Relaxed structures: Ga5AlN6

One point defect at a time was put into Ga5AlN6: Al vacancy; O interstitial. The perfect cell has 48 atoms. Its lattice was held, and the atoms relaxed.

Ga5AlN6 (Pmm2), relaxed in HSE06:
{"group": "Pmm2", "cell": {"a": 3.167, "b": 9.497, "c": 4.475}, "sites": [["Al", "1d", 0.5, 0.5, 0.4997], ["Ga", "1a", 0, 0, 0.0006], ["Ga", "2g", 0, 0.3358, 0.9998], ["Ga", "2h", 0.5, 0.1683, 0.5001], ["N", "1b", 0, 0.5, 0.7356], ["N", "1c", 0.5, 0, 0.252], ["N", "2g", 0, 0.1676, 0.752], ["N", "2h", 0.5, 0.3381, 0.2542]]}

Ga5AlN6 (Pmm2), relaxed in r2SCAN+rVV10:
{"group": "Pmm2", "cell": {"a": 3.16, "b": 9.48, "c": 4.465}, "sites": [["Al", "1d", 0.5, 0.5, 0.5003], ["Ga", "1a", 0, 0, 0.0003], ["Ga", "2g", 0, 0.3357, 0.9999], ["Ga", "2h", 0.5, 0.1682, 0.4998], ["N", "1b", 0, 0.5, 0.7358], ["N", "1c", 0.5, 0, 0.2518], ["N", "2g", 0, 0.1676, 0.7518], ["N", "2h", 0.5, 0.3381, 0.2544]]}

A neutral Al vacancy in Ga5AlN6 (Pmm2), 48-atom cell, spin-polarized, relaxed in HSE06:
{"group": "Amm2", "cell": {"a": 9.497, "b": 12.666, "c": 8.95}, "sites": [["Al", "2b", 0.5, 0, 0.3757], ["Al", "4e", 0.5, 0.248, 0.379], ["Ga", "4c", 0.1671, 0, 0.8721], ["Ga", "4c", 0.1681, 0, 0.3738], ["Ga", "4d", 0, 0.1247, 0.1248], ["Ga", "4d", 0, 0.1251, 0.623], ["Ga", "8f", 0.1678, 0.2491, 0.8748], ["Ga", "8f", 0.3334, 0.1238, 0.6244], ["Ga", "8f", 0.3369, 0.1274, 0.127], ["N", "2a", 0, 0, 0.4981], ["N", "2a", 0, 0, 0.9989], ["N", "4c", 0.319, 0, 0.0131], ["N", "4c", 0.3374, 0, 0.4972], ["N", "4d", 0, 0.2494, 0.9989], ["N", "4e", 0.5, 0.1244, 0.2584], ["N", "4e", 0.5, 0.1409, 0.742], ["N", "8f", 0.1667, 0.1247, 0.748], ["N", "8f", 0.1671, 0.1258, 0.25], ["N", "8f", 0.3369, 0.25, 0.4978]]}

A neutral Al vacancy in Ga5AlN6 (Pmm2), 48-atom cell, spin-polarized, relaxed in PBEsol:
{"group": "Amm2", "cell": {"a": 9.499, "b": 12.67, "c": 8.952}, "sites": [["Al", "2b", 0.5, 0, 0.3758], ["Al", "4e", 0.5, 0.2486, 0.3782], ["Ga", "4c", 0.1681, 0, 0.3742], ["Ga", "4c", 0.1683, 0, 0.8728], ["Ga", "4d", 0, 0.1247, 0.1249], ["Ga", "4d", 0, 0.1251, 0.6234], ["Ga", "8f", 0.1679, 0.249, 0.8749], ["Ga", "8f", 0.3342, 0.1239, 0.625], ["Ga", "8f", 0.337, 0.1265, 0.1261], ["N", "2a", 0, 0, 0.4983], ["N", "2a", 0, 0, 0.999], ["N", "4c", 0.3196, 0, 0.0125], ["N", "4c", 0.3371, 0, 0.4974], ["N", "4d", 0, 0.2495, 0.9989], ["N", "4e", 0.5, 0.1243, 0.2579], ["N", "4e", 0.5, 0.1405, 0.7416], ["N", "8f", 0.1667, 0.1247, 0.7482], ["N", "8f", 0.1669, 0.1257, 0.2501], ["N", "8f", 0.3366, 0.2499, 0.9978]]}

A neutral Al vacancy in Ga5AlN6 (Pmm2), 48-atom cell, spin-polarized, relaxed in r2SCAN:
{"group": "Amm2", "cell": {"a": 9.505, "b": 12.658, "c": 8.95}, "sites": [["Al", "2b", 0.5, 0, 0.3756], ["Al", "4e", 0.5, 0.2484, 0.3786], ["Ga", "4c", 0.1675, 0, 0.8724], ["Ga", "4c", 0.1681, 0, 0.374], ["Ga", "4d", 0, 0.1247, 0.1249], ["Ga", "4d", 0, 0.1251, 0.6233], ["Ga", "8f", 0.1679, 0.2491, 0.875], ["Ga", "8f", 0.3337, 0.1238, 0.6247], ["Ga", "8f", 0.337, 0.1271, 0.1267], ["N", "2a", 0, 0, 0.4981], ["N", "2a", 0, 0, 0.9989], ["N", "4c", 0.3191, 0, 0.0129], ["N", "4c", 0.3375, 0, 0.4971], ["N", "4d", 0, 0.2495, 0.9989], ["N", "4e", 0.5, 0.1244, 0.2583], ["N", "4e", 0.5, 0.1406, 0.7418], ["N", "8f", 0.1667, 0.1247, 0.7481], ["N", "8f", 0.1671, 0.1258, 0.2499], ["N", "8f", 0.337, 0.25, 0.4976]]}

A neutral Al vacancy in Ga5AlN6 (Pmm2), 48-atom cell, spin-polarized, relaxed in r2SCAN+rVV10:
{"group": "Amm2", "cell": {"a": 9.48, "b": 12.639, "c": 8.931}, "sites": [["Al", "2b", 0.5, 0, 0.3756], ["Al", "4e", 0.5, 0.2484, 0.3788], ["Ga", "4c", 0.1678, 0, 0.8724], ["Ga", "4c", 0.1681, 0, 0.3739], ["Ga", "4d", 0, 0.1247, 0.1247], ["Ga", "4d", 0, 0.1251, 0.6233], ["Ga", "8f", 0.1679, 0.2492, 0.8749], ["Ga", "8f", 0.3338, 0.1236, 0.6249], ["Ga", "8f", 0.3372, 0.127, 0.1264], ["N", "2a", 0, 0, 0.4981], ["N", "2a", 0, 0, 0.9988], ["N", "4c", 0.3201, 0, 0.0121], ["N", "4c", 0.3374, 0, 0.4971], ["N", "4d", 0, 0.2496, 0.9988], ["N", "4e", 0.5, 0.1245, 0.2584], ["N", "4e", 0.5, 0.1399, 0.7428], ["N", "8f", 0.1667, 0.1248, 0.7482], ["N", "8f", 0.1671, 0.1257, 0.2497], ["N", "8f", 0.3369, 0.2498, 0.4979]]}

A neutral O interstitial in Ga5AlN6 (Pmm2), 48-atom cell, relaxed in HSE06:
49
Lattice="-6.333 0 -4.4748 6.333 0 -4.4748 0 -9.4966 0" pbc="T T T"
Ga 0.015 -9.459 -8.914
Ga 0.034 -3.081 -8.84
N -1.586 -9.476 -7.82
N -1.593 -6.251 -7.81
N 1.596 -6.241 -7.806
N -1.597 -3.163 -7.775
N 1.619 -3.15 -7.757
Ga 1.626 -7.885 -6.754
Ga -1.586 -7.88 -6.734
Al -1.599 -4.718 -6.707
Al 1.593 -4.697 -6.696
Ga -1.592 -1.561 -6.69
Ga 1.604 -1.551 -6.674
N 0.042 -7.952 -5.679
N -3.199 -7.924 -5.654
N -3.192 -4.712 -5.67
N -0.008 -4.723 -5.664
N 3.17 -7.869 -5.58
N 3.109 -4.632 -5.56
N -3.178 -1.578 -5.583
N -0.002 -1.588 -5.583
N 3.172 -1.543 -5.545
Ga 0.063 -6.356 -4.611
Ga -3.259 -6.318 -4.581
Ga -3.158 -9.481 -4.489
Ga -0.004 -9.49 -4.493
Ga 3.162 -6.258 -4.473
Ga 6.319 -6.254 -4.477
Ga -3.177 -3.167 -4.464
Ga -0.017 -3.177 -4.463
Ga 3.158 -9.451 -4.449
Ga 3.119 -3.1 -4.387
N -1.604 -6.707 -3.732
N -4.718 -9.485 -3.352
N 1.56 -9.478 -3.357
N -1.579 -0.054 -3.36
N 1.543 -6.249 -3.347
N -1.597 -3.171 -3.317
N 1.533 -3.16 -3.298
O -1.32 -6.004 -2.519
Ga 1.546 -7.881 -2.266
Ga -1.574 -8.001 -2.199
Al 1.531 -4.701 -2.221
Ga -1.586 -1.564 -2.208
Ga 1.557 -1.554 -2.209
Al -1.585 -4.431 -1.966
N 0.013 -7.891 -1.082
N -0.01 -1.542 -1.073
N 0.052 -4.596 -1.036

A neutral O interstitial in Ga5AlN6 (Pmm2), 48-atom cell, relaxed in PBEsol:
49
Lattice="-6.3349 0 -4.4759 6.3349 0 -4.4759 0 -9.4989 0" pbc="T T T"
Ga 0.009 -9.454 -8.919
Ga 0.027 -3.07 -8.831
N -1.589 -9.477 -7.819
N -1.594 -6.258 -7.806
N 1.583 -6.246 -7.806
N -1.608 -3.166 -7.774
N 1.613 -3.149 -7.75
Ga 1.628 -7.89 -6.76
Ga -1.587 -7.882 -6.727
Al -1.608 -4.723 -6.7
Al 1.581 -4.704 -6.694
Ga -1.6 -1.561 -6.692
Ga 1.598 -1.55 -6.673
N 0.047 -7.968 -5.683
N -3.203 -4.714 -5.665
N -0.019 -4.735 -5.652
N -3.197 -7.92 -5.639
N 3.182 -7.866 -5.592
N 3.111 -4.652 -5.572
N -3.189 -1.58 -5.589
N -0.008 -1.596 -5.586
N 3.167 -1.544 -5.543
Ga 0.069 -6.375 -4.61
Ga -3.26 -6.31 -4.564
Ga -3.165 -9.49 -4.493
Ga 3.16 -9.449 -4.45
Ga 3.17 -6.269 -4.471
Ga 6.312 -6.252 -4.479
Ga -3.19 -3.165 -4.465
Ga -0.031 -3.183 -4.459
Ga -0.003 -0.003 -4.495
Ga 3.112 -3.108 -4.39
N -1.607 -6.719 -3.702
N -4.724 -9.491 -3.356
N 1.562 -9.481 -3.356
N 1.561 -6.264 -3.355
N -1.582 -0.063 -3.372
N -1.613 -3.153 -3.321
N 1.525 -3.168 -3.301
O -1.12 -5.916 -2.601
Ga 1.55 -7.883 -2.262
Ga -1.577 -8.013 -2.223
Al 1.515 -4.716 -2.221
Ga -1.594 -1.561 -2.208
Ga 1.55 -1.559 -2.213
Al -1.588 -4.414 -1.964
N 0.002 -7.885 -1.091
N -0.016 -1.538 -1.074
N 0.051 -4.585 -1.015

A neutral O interstitial in Ga5AlN6 (Pmm2), 48-atom cell, relaxed in r2SCAN:
49
Lattice="-6.3292 0 -4.4751 6.3292 0 -4.4751 0 -9.5046 0" pbc="T T T"
Ga 0.015 -9.467 -8.915
Ga 0.032 -3.081 -8.838
N -1.585 -9.483 -7.82
N -1.594 -6.256 -7.807
N 1.59 -6.245 -7.804
N -1.599 -3.167 -7.773
N 1.616 -3.152 -7.754
Ga 1.626 -7.892 -6.757
Ga -1.585 -7.887 -6.733
Al -1.601 -4.722 -6.704
Al 1.589 -4.701 -6.694
Ga -1.593 -1.561 -6.691
Ga 1.602 -1.552 -6.675
N 0.044 -7.962 -5.681
N -3.197 -7.929 -5.652
N -3.194 -4.714 -5.671
N -0.011 -4.729 -5.662
N 3.171 -7.872 -5.583
N 3.107 -4.64 -5.564
N -3.178 -1.579 -5.583
N -0.003 -1.591 -5.584
N 3.17 -1.544 -5.545
Ga 0.063 -6.364 -4.612
Ga -3.264 -6.318 -4.58
Ga -3.155 -9.489 -4.49
Ga -0.004 -9.5 -4.494
Ga 3.158 -9.457 -4.451
Ga 3.16 -6.265 -4.472
Ga 6.312 -6.259 -4.477
Ga -3.178 -3.168 -4.464
Ga -0.02 -3.18 -4.463
Ga 3.116 -3.103 -4.388
N -1.611 -6.725 -3.74
N -4.714 -9.494 -3.353
N 1.561 -9.486 -3.358
N -1.576 -0.056 -3.361
N 1.542 -6.255 -3.346
N -1.599 -3.174 -3.317
N 1.53 -3.164 -3.298
O -1.266 -6 -2.527
Ga 1.545 -7.888 -2.267
Ga -1.571 -8.004 -2.205
Al 1.525 -4.706 -2.22
Ga -1.585 -1.565 -2.209
Ga 1.555 -1.555 -2.211
Al -1.585 -4.436 -1.967
N 0.013 -7.898 -1.08
N -0.01 -1.543 -1.073
N 0.05 -4.597 -1.03

A neutral O interstitial in Ga5AlN6 (Pmm2), 48-atom cell, relaxed in r2SCAN+rVV10:
49
Lattice="-6.3195 0 -4.4653 6.3195 0 -4.4653 0 -9.4799 0" pbc="T T T"
Ga 0.015 -9.442 -8.894
Ga 0.031 -3.071 -8.816
N -1.582 -9.459 -7.802
N -1.592 -6.24 -7.79
N 1.586 -6.229 -7.786
N -1.598 -3.158 -7.756
N 1.614 -3.144 -7.736
Ga -1.582 -7.866 -6.717
Ga 1.625 -7.872 -6.742
Al -1.599 -4.71 -6.688
Al 1.586 -4.689 -6.679
Ga -1.591 -1.557 -6.676
Ga 1.6 -1.547 -6.659
N 0.045 -7.943 -5.669
N -3.191 -4.701 -5.659
N -3.192 -7.907 -5.639
N 3.168 -7.851 -5.572
N -0.012 -4.717 -5.649
N 3.102 -4.631 -5.553
N -3.174 -1.575 -5.571
N -0.003 -1.587 -5.572
N 3.165 -1.54 -5.532
Ga -3.261 -6.3 -4.569
Ga 0.062 -6.349 -4.601
Ga -3.15 -9.464 -4.481
Ga -0.004 -9.476 -4.485
Ga 3.155 -6.25 -4.461
Ga 6.301 -6.243 -4.467
Ga -3.174 -3.159 -4.455
Ga -0.021 -3.172 -4.453
Ga 3.154 -9.431 -4.441
Ga 3.11 -3.096 -4.378
N -1.611 -6.71 -3.732
N 1.558 -9.461 -3.351
N -1.574 -0.057 -3.355
N -4.706 -9.47 -3.346
N 1.541 -6.24 -3.34
N -1.598 -3.165 -3.311
N 1.527 -3.156 -3.291
O -1.243 -5.98 -2.528
Ga 1.543 -7.868 -2.261
Ga -1.569 -7.985 -2.201
Al 1.521 -4.695 -2.215
Ga -1.583 -1.562 -2.204
Ga 1.552 -1.551 -2.206
Al -1.583 -4.423 -1.962
N 0.013 -7.878 -1.078
N -0.011 -1.538 -1.071
N 0.051 -4.584 -1.026
